Relaxed structures: NbC

Films of NbC with (001) faces were cut to different thicknesses. Each has the bulk's composition, and bare surfaces. The in-plane lattice was held at the bulk's, and all atoms relaxed.

The (001) surface of NbC (Fm-3m), 17.8 Å film, relaxed in PBEsol (VASP):
16
Lattice="3.1453 0 0 0 3.1453 0 0 0 28.5686" pbc="T T F"
C 0 0 6.441
Nb 1.573 1.573 6.619
Nb 0 0 8.734
C 1.573 1.573 8.7
C 0 0 10.95
Nb 1.573 1.573 10.935
Nb 0 0 13.193
C 1.573 1.573 13.151
C 0 0 15.417
Nb 1.573 1.573 15.376
Nb 0 0 17.634
C 1.573 1.573 17.619
Nb 1.573 1.573 19.835
C 0 0 19.868
Nb 0 0 21.95
C 1.573 1.573 22.128
